Relaxed structures: ZnSiN2

Biaxial strain was applied to ZnSiN2 in the (0001) plane. Positive strain is tensile. Indices refer to the conventional cell of the ordered crystal (R3m). The atoms and the rest of the lattice relaxed, so that the only stress is the imposed one.

ZnSiN2 (R3m), relaxed in vdW-DF (SIESTA):
{"group": "R3m", "cell": {"a": 3.12, "c": 15.892}, "sites": [["N", "3a", 0, 0, 0.0711], ["N", "3a", 0, 0, 0.5508], ["Si", "3a", 0, 0, 0.4456], ["Zn", "3a", 0, 0, 0.9352]]}

ZnSiN2 (R3m), -1.5% biaxial strain in the (0001) plane, relaxed in PBE+D3(BJ) (Quantum ESPRESSO):
{"group": "R3m", "cell": {"a": 3.012, "c": 15.712}, "sites": [["N", "3a", 0, 0, 0.45], ["N", "3a", 0, 0, 0.9296], ["Si", "3a", 0, 0, 0.5548], ["Zn", "3a", 0, 0, 0.063]]}

ZnSiN2 (R3m), -1.5% biaxial strain in the (0001) plane, relaxed in r2SCAN+D4 (VASP):
{"group": "Cm", "cell": {"a": 5.197, "b": 3.001, "c": 5.484, "beta": 108.36}, "sites": [["N", "2a", 0.429, 0.5, 0.6235], ["N", "2a", 0.4502, 0, 0.1849], ["Si", "2a", 0.0543, 0.5, 0.4992], ["Zn", "2a", 0.0637, 0, 0.0248]]}

ZnSiN2 (R3m), -1.5% biaxial strain in the (0001) plane, relaxed in vdW-DF (SIESTA):
{"group": "R3m", "cell": {"a": 3.073, "c": 15.994}, "sites": [["N", "3a", 0, 0, 0.0708], ["N", "3a", 0, 0, 0.5499], ["Si", "3a", 0, 0, 0.4458], ["Zn", "3a", 0, 0, 0.9362]]}

ZnSiN2 (R3m), -0.75% biaxial strain in the (0001) plane, relaxed in PBE+D3(BJ) (Quantum ESPRESSO):
{"group": "R3m", "cell": {"a": 3.034, "c": 15.653}, "sites": [["N", "3a", 0, 0, 0.0706], ["N", "3a", 0, 0, 0.5505], ["Si", "3a", 0, 0, 0.4451], ["Zn", "3a", 0, 0, 0.9365]]}

ZnSiN2 (R3m), -0.75% biaxial strain in the (0001) plane, relaxed in r2SCAN+D4 (VASP):
{"group": "Cm", "cell": {"a": 5.237, "b": 3.023, "c": 5.47, "beta": 108.57}, "sites": [["N", "2a", 0.0504, 0.5, 0.8164], ["N", "2a", 0.071, 0, 0.377], ["Si", "2a", 0.4454, 0, 0.5005], ["Zn", "2a", 0.4359, 0.5, 0.9736]]}

ZnSiN2 (R3m), -0.75% biaxial strain in the (0001) plane, relaxed in vdW-DF (SIESTA):
{"group": "R3m", "cell": {"a": 3.096, "c": 15.946}, "sites": [["N", "3a", 0, 0, 0.4497], ["N", "3a", 0, 0, 0.929], ["Si", "3a", 0, 0, 0.5543], ["Zn", "3a", 0, 0, 0.0644]]}

ZnSiN2 (R3m), +0.75% biaxial strain in the (0001) plane, relaxed in PBE+D3(BJ) (Quantum ESPRESSO):
{"group": "R3m", "cell": {"a": 3.08, "c": 15.537}, "sites": [["N", "3a", 0, 0, 0.071], ["N", "3a", 0, 0, 0.5514], ["Si", "3a", 0, 0, 0.4449], ["Zn", "3a", 0, 0, 0.9354]]}

ZnSiN2 (R3m), +0.75% biaxial strain in the (0001) plane, relaxed in r2SCAN+D4 (VASP):
{"group": "Cm", "cell": {"a": 5.316, "b": 3.069, "c": 5.446, "beta": 109.02}, "sites": [["N", "2a", 0.4292, 0.5, 0.622], ["N", "2a", 0.4484, 0, 0.1809], ["Si", "2a", 0.0552, 0.5, 0.5001], ["Zn", "2a", 0.0644, 0, 0.0294]]}

ZnSiN2 (R3m), +0.75% biaxial strain in the (0001) plane, relaxed in vdW-DF (SIESTA):
{"group": "Cm", "cell": {"a": 5.444, "b": 3.143, "c": 5.584, "beta": 108.95}, "sites": [["N", "2a", 0.0512, 0.5, 0.8186], ["N", "2a", 0.0714, 0, 0.3787], ["Si", "2a", 0.4457, 0, 0.5017], ["Zn", "2a", 0.4344, 0.5, 0.9686]]}

ZnSiN2 (R3m), +1.5% biaxial strain in the (0001) plane, relaxed in PBE+D3(BJ) (Quantum ESPRESSO):
{"group": "R3m", "cell": {"a": 3.103, "c": 15.48}, "sites": [["N", "3a", 0, 0, 0.4481], ["N", "3a", 0, 0, 0.9288], ["Si", "3a", 0, 0, 0.5552], ["Zn", "3a", 0, 0, 0.0651]]}

ZnSiN2 (R3m), +1.5% biaxial strain in the (0001) plane, relaxed in r2SCAN+D4 (VASP):
{"group": "Cm", "cell": {"a": 5.355, "b": 3.092, "c": 5.434, "beta": 109.22}, "sites": [["N", "2a", 0.4292, 0.5, 0.6215], ["N", "2a", 0.4479, 0, 0.1795], ["Si", "2a", 0.0554, 0.5, 0.5003], ["Zn", "2a", 0.0648, 0, 0.0311]]}

ZnSiN2 (R3m), +1.5% biaxial strain in the (0001) plane, relaxed in vdW-DF (SIESTA):
{"group": "Cm", "cell": {"a": 5.485, "b": 3.167, "c": 5.573, "beta": 109.14}, "sites": [["N", "2a", 0.0516, 0.5, 0.8199], ["N", "2a", 0.0715, 0, 0.379], ["Si", "2a", 0.4456, 0, 0.5015], ["Zn", "2a", 0.434, 0.5, 0.9672]]}

ZnSiN2 (R3m), +1.5% biaxial strain in the (0001) plane, other dimensions held, relaxed in PBE+D3(BJ) (Quantum ESPRESSO):
{"group": "R3m", "cell": {"a": 3.103, "c": 15.595}, "sites": [["N", "3a", 0, 0, 0.2836], ["N", "3a", 0, 0, 0.7639], ["Si", "3a", 0, 0, 0.3901], ["Zn", "3a", 0, 0, 0.9003]]}

ZnSiN2 (R3m), +1.5% biaxial strain in the (0001) plane, other dimensions held, relaxed in r2SCAN+D4 (VASP):
{"group": "R3m", "cell": {"a": 3.092, "c": 15.5}, "sites": [["N", "3a", 0, 0, 0.2836], ["N", "3a", 0, 0, 0.7638], ["Si", "3a", 0, 0, 0.39], ["Zn", "3a", 0, 0, 0.9004]]}

ZnSiN2 (R3m), +1.5% biaxial strain in the (0001) plane, other dimensions held, relaxed in vdW-DF (SIESTA):
{"group": "R3m", "cell": {"a": 3.167, "c": 15.894}, "sites": [["N", "3a", 0, 0, 0.0714], ["N", "3a", 0, 0, 0.5514], ["Si", "3a", 0, 0, 0.4457], ["Zn", "3a", 0, 0, 0.9342]]}
